Relaxed structures: Ba2ZnAs2

In Ba2ZnAs2, a fraction x of the As atoms was replaced by P. Every composition used one cell of 10 atoms with 4 of these sites, and the atoms and the lattice relaxed.

Ba2ZnAs2 (Ibam), relaxed in HSE06 (our DFT code):
{"group": "Ibam", "cell": {"a": 6.926, "b": 13.488, "c": 6.587}, "sites": [["As", "8j", 0.2016, 0.1076, 0.5], ["Ba", "8j", 0.1966, 0.3614, 0.5], ["Zn", "4a", 0, 0, 0.25]]}

Ba2ZnAs2 (Ibam), relaxed in r2SCAN (our DFT code):
{"group": "Ibam", "cell": {"a": 6.915, "b": 13.503, "c": 6.584}, "sites": [["As", "8j", 0.2006, 0.1071, 0.5], ["Ba", "8j", 0.1971, 0.3613, 0.5], ["Zn", "4a", 0, 0, 0.25]]}

Ba2ZnAs2 (Ibam), relaxed in WC (GPAW):
{"group": "Ibam", "cell": {"a": 6.84, "b": 13.368, "c": 6.52}, "sites": [["As", "8j", 0.202, 0.108, 0.5], ["Ba", "8j", 0.1966, 0.3613, 0.5], ["Zn", "4a", 0, 0, 0.25]]}

Ba2ZnAs2 (Ibam), relaxed in MS1 (VASP):
{"group": "Ibam", "cell": {"a": 6.951, "b": 13.52, "c": 6.591}, "sites": [["As", "8j", 0.2001, 0.1072, 0.5], ["Ba", "8j", 0.1992, 0.3623, 0.5], ["Zn", "4a", 0, 0, 0.25]]}

Ba4Zn2As3P (Cm), relaxed in PBEsol (our DFT code):
{"group": "Cm", "cell": {"a": 14.825, "b": 6.45, "c": 6.79, "beta": 116.56}, "sites": [["As", "2a", 0.1084, 0, 0.3083], ["As", "2a", 0.3919, 0, 0.0969], ["As", "2a", 0.3928, 0.5, 0.6917], ["Ba", "2a", 0.1375, 0.5, 0.4454], ["Ba", "2a", 0.1383, 0, 0.8345], ["Ba", "2a", 0.3583, 0.5, 0.1579], ["Ba", "2a", 0.3629, 0, 0.5601], ["P", "2a", 0.105, 0.5, 0.9054], ["Zn", "4b", 0.0024, 0.2551, 0.9999]]}

Ba4Zn2As3P (Cm), relaxed in r2SCAN (our DFT code):
{"group": "Cm", "cell": {"a": 15.023, "b": 6.54, "c": 6.887, "beta": 116.65}, "sites": [["As", "2a", 0.1077, 0, 0.3064], ["As", "2a", 0.3925, 0, 0.0957], ["As", "2a", 0.3934, 0.5, 0.6934], ["Ba", "2a", 0.1379, 0.5, 0.4459], ["Ba", "2a", 0.1386, 0, 0.8346], ["Ba", "2a", 0.3586, 0.5, 0.1588], ["Ba", "2a", 0.3624, 0, 0.5588], ["P", "2a", 0.1043, 0.5, 0.907], ["Zn", "4b", 0.0023, 0.2552, 0.9997]]}

Ba2ZnAsP (Ima2), relaxed in PBEsol (our DFT code):
{"group": "Ima2", "cell": {"a": 6.405, "b": 13.188, "c": 6.759}, "sites": [["As", "4b", 0.25, 0.1087, 0.0472], ["Ba", "4b", 0.25, 0.1369, 0.5543], ["Ba", "4b", 0.25, 0.641, 0.4459], ["P", "4b", 0.25, 0.6044, 0.9478], ["Zn", "4a", 0, 0, 0.2548]]}

Ba2ZnAsP (Ima2), relaxed in r2SCAN (our DFT code):
{"group": "Ima2", "cell": {"a": 6.494, "b": 13.354, "c": 6.855}, "sites": [["As", "4b", 0.25, 0.1081, 0.0487], ["Ba", "4b", 0.25, 0.1374, 0.5548], ["Ba", "4b", 0.25, 0.6409, 0.4455], ["P", "4b", 0.25, 0.6038, 0.946], ["Zn", "4a", 0, 0, 0.255]]}

Ba2ZnAsP (Ima2), relaxed in WC (GPAW):
{"group": "Ima2", "cell": {"a": 6.427, "b": 13.216, "c": 6.781}, "sites": [["As", "4b", 0.25, 0.1088, 0.0476], ["Ba", "4b", 0.25, 0.1372, 0.5555], ["Ba", "4b", 0.25, 0.6413, 0.4445], ["P", "4b", 0.25, 0.6045, 0.9476], ["Zn", "4a", 0, 0, 0.2549]]}

Ba2ZnAsP (Ima2), relaxed in MS1 (VASP):
{"group": "Ima2", "cell": {"a": 6.515, "b": 13.385, "c": 6.865}, "sites": [["As", "4b", 0.25, 0.108, 0.0488], ["Ba", "4b", 0.25, 0.1362, 0.5526], ["Ba", "4b", 0.25, 0.6404, 0.4484], ["P", "4b", 0.25, 0.6041, 0.9464], ["Zn", "4a", 0, 0, 0.2539]]}

Ba4Zn2AsP3 (Cm), relaxed in PBEsol (our DFT code):
{"group": "Cm", "cell": {"a": 14.66, "b": 6.357, "c": 6.725, "beta": 116.57}, "sites": [["As", "2a", 0.3918, 0.5, 0.69], ["Ba", "2a", 0.1359, 0.5, 0.4459], ["Ba", "2a", 0.141, 0, 0.8358], ["Ba", "2a", 0.3598, 0.5, 0.1613], ["Ba", "2a", 0.3604, 0, 0.5552], ["P", "2a", 0.1051, 0, 0.3007], ["P", "2a", 0.1059, 0.5, 0.9056], ["P", "2a", 0.3953, 0, 0.0963], ["Zn", "4b", 0.0024, 0.2548, 0.0046]]}

Ba4Zn2AsP3 (Cm), relaxed in r2SCAN (our DFT code):
{"group": "Cm", "cell": {"a": 14.856, "b": 6.448, "c": 6.821, "beta": 116.65}, "sites": [["As", "2a", 0.3924, 0.5, 0.6917], ["Ba", "2a", 0.1366, 0.5, 0.4466], ["Ba", "2a", 0.141, 0, 0.8358], ["Ba", "2a", 0.3597, 0.5, 0.1618], ["Ba", "2a", 0.3602, 0, 0.5544], ["P", "2a", 0.1044, 0, 0.2985], ["P", "2a", 0.1054, 0.5, 0.9072], ["P", "2a", 0.3958, 0, 0.0948], ["Zn", "4b", 0.0023, 0.255, 0.0046]]}

Ba2ZnP2 (Ibam), relaxed in HSE06 (our DFT code):
{"group": "Ibam", "cell": {"a": 6.79, "b": 13.172, "c": 6.4}, "sites": [["Ba", "8j", 0.1931, 0.3605, 0.5], ["P", "8j", 0.1988, 0.1055, 0.5], ["Zn", "4a", 0, 0, 0.25]]}

Ba2ZnP2 (Ibam), relaxed in PBEsol (our DFT code):
{"group": "Ibam", "cell": {"a": 6.689, "b": 13.041, "c": 6.309}, "sites": [["Ba", "8j", 0.1937, 0.3605, 0.5], ["P", "8j", 0.1989, 0.1054, 0.5], ["Zn", "4a", 0, 0, 0.25]]}

Ba2ZnP2 (Ibam), relaxed in r2SCAN (our DFT code):
{"group": "Ibam", "cell": {"a": 6.786, "b": 13.208, "c": 6.401}, "sites": [["Ba", "8j", 0.1935, 0.3604, 0.5], ["P", "8j", 0.1972, 0.1049, 0.5], ["Zn", "4a", 0, 0, 0.25]]}

Ba2ZnP2 (Ibam), relaxed in WC (GPAW):
{"group": "Ibam", "cell": {"a": 6.71, "b": 13.068, "c": 6.333}, "sites": [["Ba", "8j", 0.1924, 0.3602, 0.5], ["P", "8j", 0.1986, 0.1055, 0.5], ["Zn", "4a", 0, 0, 0.25]]}

Ba2ZnP2 (Ibam), relaxed in MS1 (VASP):
{"group": "Ibam", "cell": {"a": 6.799, "b": 13.248, "c": 6.421}, "sites": [["Ba", "8j", 0.1961, 0.3612, 0.5], ["P", "8j", 0.1978, 0.1051, 0.5], ["Zn", "4a", 0, 0, 0.25]]}
